Relaxed structures: Na2HgO2

Films of Na2HgO2 with (110) faces were cut to different thicknesses. Each has the bulk's composition, and bare surfaces. The in-plane lattice was held at the bulk's, and all atoms relaxed.

Na2HgO2 (I4/mmm), relaxed in PBE (Quantum ESPRESSO):
{"group": "I4/mmm", "cell": {"a": 3.464, "c": 13.426}, "sites": [["Hg", "2a", 0, 0, 0], ["Na", "4e", 0, 0, 0.3239], ["O", "4e", 0, 0, 0.1483]]}

The (110) surface of Na2HgO2 (I4/mmm), 4.9 Å film, relaxed in PBE (Quantum ESPRESSO):
10
Lattice="4.8992 0 0 -2.4496 6.713 0 0 0 15.4521" pbc="T T F"
Hg 2.45 0 6.427
O 2.45 1.99 6.489
Na 0 2.395 6.542
Na 2.45 4.318 6.542
O 0 4.723 6.489
Na 2.45 2.395 8.91
Na 0 4.318 8.91
Hg 0 0 9.025
O 0 1.99 8.963
O 2.45 4.723 8.963

The (110) surface of Na2HgO2 (I4/mmm), 7.4 Å film, relaxed in PBE (Quantum ESPRESSO):
15
Lattice="4.8992 0 0 -2.4496 6.713 0 0 0 17.9041" pbc="T T F"
Hg 2.45 0 6.408
O 2.45 1.986 6.481
Na 0 2.419 6.549
Na 2.45 4.294 6.549
O 0 4.727 6.481
Hg 0 0 8.952
O 0 1.997 8.952
Na 2.45 2.321 8.952
Na 0 4.392 8.952
O 2.45 4.716 8.952
O 2.45 1.986 11.423
Na 0 2.419 11.355
Na 2.45 4.294 11.355
O 0 4.727 11.423
Hg 2.45 0 11.496

The (110) surface of Na2HgO2 (I4/mmm), 9.8 Å film, relaxed in PBE (Quantum ESPRESSO):
20
Lattice="4.8992 0 0 -2.4496 6.713 0 0 0 20.3562" pbc="T T F"
Hg 2.45 0 6.413
O 2.45 1.986 6.485
O 0 4.727 6.485
Na 0 2.419 6.55
Na 2.45 4.294 6.55
Hg 0 0 8.937
O 0 1.994 8.948
O 2.45 4.72 8.948
Na 2.45 2.345 8.96
Na 0 4.368 8.96
Hg 2.45 0 11.419
O 2.45 1.994 11.408
Na 0 2.345 11.396
Na 2.45 4.368 11.396
O 0 4.72 11.408
Na 2.45 2.419 13.806
Na 0 4.294 13.806
Hg 0 0 13.943
O 0 1.986 13.871
O 2.45 4.727 13.871
